Relaxed structures: Al2CO

In Al2CO, every Al atom was replaced by Ga or In. Each began in the structure of Al2CO, and the atoms and the lattice relaxed within its symmetry.

Al2CO (I-42d), relaxed in LDA (CP2K):
{"group": "I-42d", "cell": {"a": 4.37, "c": 9.09}, "sites": [["Al", "8d", 0.2392, 0.75, 0.125], ["C", "4a", 0, 0, 0], ["O", "4b", 0, 0, 0.5]]}

Ga2CO (I-42d), relaxed in PBEsol (our DFT code):
{"group": "I-42d", "cell": {"a": 4.548, "c": 9.387}, "sites": [["C", "4a", 0, 0, 0], ["Ga", "8d", 0.2308, 0.75, 0.125], ["O", "4b", 0, 0, 0.5]]}

Ga2CO (I-42d), relaxed in r2SCAN (our DFT code):
{"group": "I-42d", "cell": {"a": 4.547, "c": 9.388}, "sites": [["C", "4a", 0, 0, 0], ["Ga", "8d", 0.2308, 0.75, 0.125], ["O", "4b", 0, 0, 0.5]]}

Ga2CO (I-42d), relaxed in LDA (CP2K):
{"group": "I-42d", "cell": {"a": 4.521, "c": 9.328}, "sites": [["C", "4a", 0, 0, 0], ["Ga", "8d", 0.2309, 0.75, 0.125], ["O", "4b", 0, 0, 0.5]]}

In2CO (I-42d), relaxed in PBEsol (our DFT code):
{"group": "I-42d", "cell": {"a": 4.997, "c": 10.414}, "sites": [["C", "4a", 0, 0, 0], ["In", "8d", 0.2355, 0.75, 0.125], ["O", "4b", 0, 0, 0.5]]}

In2CO (I-42d), relaxed in LDA (CP2K):
{"group": "I-42d", "cell": {"a": 4.965, "c": 10.349}, "sites": [["C", "4a", 0, 0, 0], ["In", "8d", 0.2354, 0.75, 0.125], ["O", "4b", 0, 0, 0.5]]}

Ga2CO (I-42d), held on the lattice of Al2CO, relaxed in HSE06 (our DFT code):
{"group": "I-42d", "cell": {"a": 4.406, "c": 9.177}, "sites": [["C", "4a", 0, 0, 0], ["Ga", "8d", 0.2342, 0.75, 0.125], ["O", "4b", 0, 0, 0.5]]}

Ga2CO (I-42d), held on the lattice of Al2CO, relaxed in PBEsol (our DFT code):
{"group": "I-42d", "cell": {"a": 4.417, "c": 9.204}, "sites": [["C", "4a", 0, 0, 0], ["Ga", "8d", 0.2336, 0.75, 0.125], ["O", "4b", 0, 0, 0.5]]}

Ga2CO (I-42d), held on the lattice of Al2CO, relaxed in r2SCAN (our DFT code):
{"group": "I-42d", "cell": {"a": 4.413, "c": 9.179}, "sites": [["C", "4a", 0, 0, 0], ["Ga", "8d", 0.2337, 0.75, 0.125], ["O", "4b", 0, 0, 0.5]]}

Ga2CO (I-42d), held on the lattice of Al2CO, relaxed in LDA (CP2K):
{"group": "I-42d", "cell": {"a": 4.37, "c": 9.09}, "sites": [["C", "4a", 0, 0, 0], ["Ga", "8d", 0.2339, 0.75, 0.125], ["O", "4b", 0, 0, 0.5]]}
